Relaxed structures: Ta2VC2

In Ta2VC2, every Ta atom was replaced by Ti, Mo or Hf. Each began in the structure of Ta2VC2, and the atoms and the lattice relaxed within its symmetry.

Ta2VC2 (R-3m), relaxed in LDA (VASP):
{"group": "R-3m", "cell": {"a": 3.056, "c": 21.388}, "sites": [["C", "6c", 0, 0, 0.3881], ["Ta", "6c", 0, 0, 0.2234], ["V", "3a", 0, 0, 0]]}

Ta2VC2 (R-3m), relaxed in MS1 (VASP):
{"group": "R-3m", "cell": {"a": 3.079, "c": 21.558}, "sites": [["C", "6c", 0, 0, 0.3884], ["Ta", "6c", 0, 0, 0.2233], ["V", "3a", 0, 0, 0]]}

Ta2VC2 (R-3m), relaxed in r2SCAN+D3(BJ) (our DFT code):
{"group": "R-3m", "cell": {"a": 3.073, "c": 21.54}, "sites": [["C", "6c", 0, 0, 0.3884], ["Ta", "6c", 0, 0, 0.2232], ["V", "3a", 0, 0, 0]]}

Ta2VC2 (R-3m), relaxed in HSE06 (our DFT code):
{"group": "R-3m", "cell": {"a": 3.07, "c": 21.556}, "sites": [["C", "6c", 0, 0, 0.3878], ["Ta", "6c", 0, 0, 0.2236], ["V", "3a", 0, 0, 0]]}

Ta2VC2 (R-3m), relaxed in rev-vdW-DF2 (CP2K):
{"group": "R-3m", "cell": {"a": 3.085, "c": 21.621}, "sites": [["C", "6c", 0, 0, 0.3885], ["Ta", "6c", 0, 0, 0.2233], ["V", "3a", 0, 0, 0]]}

Ti2VC2 (R-3m), relaxed in PBEsol (our DFT code):
{"group": "R-3m", "cell": {"a": 3.003, "c": 21.333}, "sites": [["C", "6c", 0, 0, 0.3889], ["Ti", "6c", 0, 0, 0.2262], ["V", "3a", 0, 0, 0]]}

Ti2VC2 (R-3m), relaxed in LDA (VASP):
{"group": "R-3m", "cell": {"a": 2.983, "c": 21.161}, "sites": [["C", "6c", 0, 0, 0.3891], ["Ti", "6c", 0, 0, 0.2256], ["V", "3a", 0, 0, 0]]}

Ti2VC2 (R-3m), relaxed in MS1 (VASP):
{"group": "R-3m", "cell": {"a": 3.033, "c": 21.468}, "sites": [["C", "6c", 0, 0, 0.3889], ["Ti", "6c", 0, 0, 0.2255], ["V", "3a", 0, 0, 0]]}

Ti2VC2 (R-3m), relaxed in r2SCAN+D3(BJ) (our DFT code):
{"group": "R-3m", "cell": {"a": 3.009, "c": 21.374}, "sites": [["C", "6c", 0, 0, 0.3891], ["Ti", "6c", 0, 0, 0.2258], ["V", "3a", 0, 0, 0]]}

Ti2VC2 (R-3m), relaxed in HSE06 (our DFT code):
{"group": "R-3m", "cell": {"a": 3.013, "c": 21.368}, "sites": [["C", "6c", 0, 0, 0.3886], ["Ti", "6c", 0, 0, 0.2274], ["V", "3a", 0, 0, 0]]}

Mo2VC2 (R-3m), relaxed in LDA (VASP):
{"group": "R-3m", "cell": {"a": 2.941, "c": 21.379}, "sites": [["C", "6c", 0, 0, 0.3892], ["Mo", "6c", 0, 0, 0.2219], ["V", "3a", 0, 0, 0]]}

Mo2VC2 (R-3m), relaxed in MS1 (VASP):
{"group": "R-3m", "cell": {"a": 2.963, "c": 21.702}, "sites": [["C", "6c", 0, 0, 0.3888], ["Mo", "6c", 0, 0, 0.2219], ["V", "3a", 0, 0, 0]]}

Mo2VC2 (R-3m), relaxed in r2SCAN+D3(BJ) (our DFT code):
{"group": "R-3m", "cell": {"a": 2.958, "c": 21.564}, "sites": [["C", "6c", 0, 0, 0.3891], ["Mo", "6c", 0, 0, 0.2217], ["V", "3a", 0, 0, 0]]}

Mo2VC2 (R-3m), relaxed in rev-vdW-DF2 (CP2K):
{"group": "R-3m", "cell": {"a": 2.981, "c": 21.669}, "sites": [["C", "6c", 0, 0, 0.3889], ["Mo", "6c", 0, 0, 0.2216], ["V", "3a", 0, 0, 0]]}

Hf2VC2 (R-3m), relaxed in PBEsol (our DFT code):
{"group": "R-3m", "cell": {"a": 3.156, "c": 22.478}, "sites": [["C", "6c", 0, 0, 0.3843], ["Hf", "6c", 0, 0, 0.2284], ["V", "3a", 0, 0, 0]]}

Hf2VC2 (R-3m), relaxed in LDA (VASP):
{"group": "R-3m", "cell": {"a": 3.134, "c": 22.345}, "sites": [["C", "6c", 0, 0, 0.3844], ["Hf", "6c", 0, 0, 0.2282], ["V", "3a", 0, 0, 0]]}

Hf2VC2 (R-3m), relaxed in MS1 (VASP):
{"group": "R-3m", "cell": {"a": 3.176, "c": 22.562}, "sites": [["C", "6c", 0, 0, 0.3848], ["Hf", "6c", 0, 0, 0.2289], ["V", "3a", 0, 0, 0]]}

Hf2VC2 (R-3m), relaxed in r2SCAN+D3(BJ) (our DFT code):
{"group": "R-3m", "cell": {"a": 3.17, "c": 22.525}, "sites": [["C", "6c", 0, 0, 0.3847], ["Hf", "6c", 0, 0, 0.2283], ["V", "3a", 0, 0, 0]]}

Hf2VC2 (R-3m), relaxed in HSE06 (our DFT code):
{"group": "R-3m", "cell": {"a": 3.18, "c": 22.59}, "sites": [["C", "6c", 0, 0, 0.3838], ["Hf", "6c", 0, 0, 0.2297], ["V", "3a", 0, 0, 0]]}

Mo2VC2 (R-3m), held on the lattice of Ta2VC2, relaxed in r2SCAN (our DFT code):
{"group": "R-3m", "cell": {"a": 3.085, "c": 21.614}, "sites": [["C", "6c", 0, 0, 0.3904], ["Mo", "6c", 0, 0, 0.2233], ["V", "3a", 0, 0, 0]]}

Mo2VC2 (R-3m), held on the lattice of Ta2VC2, relaxed in PBEsol (our DFT code):
{"group": "R-3m", "cell": {"a": 3.068, "c": 21.489}, "sites": [["C", "6c", 0, 0, 0.3901], ["Mo", "6c", 0, 0, 0.2235], ["V", "3a", 0, 0, 0]]}

Mo2VC2 (R-3m), held on the lattice of Ta2VC2, relaxed in LDA (VASP):
{"group": "R-3m", "cell": {"a": 3.056, "c": 21.388}, "sites": [["C", "6c", 0, 0, 0.3902], ["Mo", "6c", 0, 0, 0.2234], ["V", "3a", 0, 0, 0]]}

Mo2VC2 (R-3m), held on the lattice of Ta2VC2, relaxed in MS1 (VASP):
{"group": "R-3m", "cell": {"a": 3.079, "c": 21.558}, "sites": [["C", "6c", 0, 0, 0.39], ["Mo", "6c", 0, 0, 0.223], ["V", "3a", 0, 0, 0]]}

Mo2VC2 (R-3m), held on the lattice of Ta2VC2, relaxed in r2SCAN+D3(BJ) (our DFT code):
{"group": "R-3m", "cell": {"a": 3.073, "c": 21.541}, "sites": [["C", "6c", 0, 0, 0.3903], ["Mo", "6c", 0, 0, 0.2231], ["V", "3a", 0, 0, 0]]}

Mo2VC2 (R-3m), held on the lattice of Ta2VC2, relaxed in HSE06 (our DFT code):
{"group": "R-3m", "cell": {"a": 3.07, "c": 21.553}, "sites": [["C", "6c", 0, 0, 0.3899], ["Mo", "6c", 0, 0, 0.2237], ["V", "3a", 0, 0, 0]]}
